Relaxed structures: UBi2O6

In UBi2O6, every Bi atom was replaced by As, Sb or La. Each began in the structure of UBi2O6, and the atoms and the lattice relaxed within its symmetry.

UBi2O6 (P-3m1), relaxed in r2SCAN (our DFT code):
{"group": "P-3m1", "cell": {"a": 3.881, "c": 9.581}, "sites": [["Bi", "2d", "1/3", "2/3", 0.6571], ["O", "2c", 0, 0, 0.2111], ["O", "2d", "1/3", "2/3", 0.0466], ["O", "2d", "1/3", "2/3", 0.4199], ["U", "1a", 0, 0, 0]]}

UBi2O6 (P-3m1), relaxed in LDA+U (our DFT code):
{"group": "P-3m1", "cell": {"a": 3.845, "c": 9.467}, "sites": [["Bi", "2d", "1/3", "2/3", 0.6579], ["O", "2c", 0, 0, 0.2128], ["O", "2d", "1/3", "2/3", 0.0459], ["O", "2d", "1/3", "2/3", 0.4194], ["U", "1a", 0, 0, 0]]}

UBi2O6 (P-3m1), relaxed in MS0 (VASP):
{"group": "P-3m1", "cell": {"a": 3.862, "c": 9.677}, "sites": [["Bi", "2d", "1/3", "2/3", 0.6573], ["O", "2c", 0, 0, 0.2094], ["O", "2d", "1/3", "2/3", 0.0458], ["O", "2d", "1/3", "2/3", 0.4201], ["U", "1a", 0, 0, 0]]}

UAs2O6 (P-3m1), unstable to distortion according to a learned potential, relaxed in PBEsol (our DFT code):
{"group": "P-3m1", "cell": {"a": 3.752, "c": 8.647}, "sites": [["As", "2d", "1/3", "2/3", 0.6435], ["O", "2c", 0, 0, 0.2372], ["O", "2d", "1/3", "2/3", 0.0586], ["O", "2d", "1/3", "2/3", 0.4251], ["U", "1a", 0, 0, 0]]}

UAs2O6 (P-3m1), unstable to distortion according to a learned potential, relaxed in MS0 (VASP):
{"group": "P-3m1", "cell": {"a": 3.754, "c": 8.739}, "sites": [["As", "2d", "1/3", "2/3", 0.6433], ["O", "2c", 0, 0, 0.235], ["O", "2d", "1/3", "2/3", 0.0575], ["O", "2d", "1/3", "2/3", 0.4256], ["U", "1a", 0, 0, 0]]}

USb2O6 (P-3m1), unstable to distortion according to a learned potential, relaxed in r2SCAN (our DFT code):
{"group": "P-3m1", "cell": {"a": 3.855, "c": 9.243}, "sites": [["O", "2c", 0, 0, 0.2206], ["O", "2d", "1/3", "2/3", 0.0499], ["O", "2d", "1/3", "2/3", 0.4244], ["Sb", "2d", "1/3", "2/3", 0.6533], ["U", "1a", 0, 0, 0]]}

USb2O6 (P-3m1), unstable to distortion according to a learned potential, relaxed in PBEsol (our DFT code):
{"group": "P-3m1", "cell": {"a": 3.822, "c": 9.305}, "sites": [["O", "2c", 0, 0, 0.2193], ["O", "2d", "1/3", "2/3", 0.0501], ["O", "2d", "1/3", "2/3", 0.4234], ["Sb", "2d", "1/3", "2/3", 0.6542], ["U", "1a", 0, 0, 0]]}

USb2O6 (P-3m1), unstable to distortion according to a learned potential, relaxed in MS0 (VASP):
{"group": "P-3m1", "cell": {"a": 3.826, "c": 9.363}, "sites": [["O", "2c", 0, 0, 0.2182], ["O", "2d", "1/3", "2/3", 0.0494], ["O", "2d", "1/3", "2/3", 0.4244], ["Sb", "2d", "1/3", "2/3", 0.6534], ["U", "1a", 0, 0, 0]]}

ULa2O6 (P-3m1), relaxed in PBEsol (our DFT code):
{"group": "P-3m1", "cell": {"a": 3.905, "c": 9.662}, "sites": [["La", "2d", "1/3", "2/3", 0.6595], ["O", "2c", 0, 0, 0.2071], ["O", "2d", "1/3", "2/3", 0.041], ["O", "2d", "1/3", "2/3", 0.4112], ["U", "1a", 0, 0, 0]]}

ULa2O6 (P-3m1), relaxed in LDA+U (our DFT code):
{"group": "P-3m1", "cell": {"a": 3.897, "c": 9.517}, "sites": [["La", "2d", "1/3", "2/3", 0.66], ["O", "2c", 0, 0, 0.209], ["O", "2d", "1/3", "2/3", 0.0388], ["O", "2d", "1/3", "2/3", 0.411], ["U", "1a", 0, 0, 0]]}

ULa2O6 (P-3m1), relaxed in MS0 (VASP):
{"group": "P-3m1", "cell": {"a": 3.918, "c": 9.757}, "sites": [["La", "2d", "1/3", "2/3", 0.659], ["O", "2c", 0, 0, 0.2051], ["O", "2d", "1/3", "2/3", 0.0402], ["O", "2d", "1/3", "2/3", 0.411], ["U", "1a", 0, 0, 0]]}
